Relaxed structures: Ta2CuAl

One point defect at a time was put into Ta2CuAl: Ta-on-Cu antisite; O interstitial. The perfect cell has 32 atoms. Its lattice was held, and the atoms relaxed.

A neutral Ta-on-Cu antisite in Ta2CuAl (Pmmm), 32-atom cell, relaxed in PBEsol (VASP):
{"group": "Immm", "cell": {"a": 7.953, "b": 11.065, "c": 11.256}, "sites": [["Al", "4g", 0, 0.2533, 0], ["Al", "4h", 0, 0.2468, 0.5], ["Al", "8l", 0, 0.2486, 0.2474], ["Cu", "2b", 0, 0.5, 0.5], ["Cu", "2c", 0, 0, 0.5], ["Cu", "2d", 0, 0.5, 0], ["Cu", "4i", 0, 0, 0.2518], ["Cu", "4j", 0, 0.5, 0.2463], ["Ta", "2a", 0, 0, 0], ["Ta", "16o", 0.2463, 0.3752, 0.3749], ["Ta", "16o", 0.2483, 0.1224, 0.3758]]}

A neutral O interstitial in Ta2CuAl (Pmmm), 32-atom cell, relaxed in PBEsol (VASP):
{"group": "Immm", "cell": {"a": 7.953, "b": 11.065, "c": 11.256}, "sites": [["Al", "4i", 0, 0, 0.1587], ["Al", "4i", 0, 0, 0.3845], ["Al", "4j", 0, 0.5, 0.1265], ["Al", "4j", 0, 0.5, 0.3816], ["Cu", "8l", 0, 0.2498, 0.1329], ["Cu", "8l", 0, 0.2504, 0.3814], ["O", "2a", 0, 0, 0], ["Ta", "8n", 0.2351, 0.1253, 0], ["Ta", "8n", 0.24, 0.3715, 0], ["Ta", "16o", 0.2449, 0.3736, 0.2491]]}
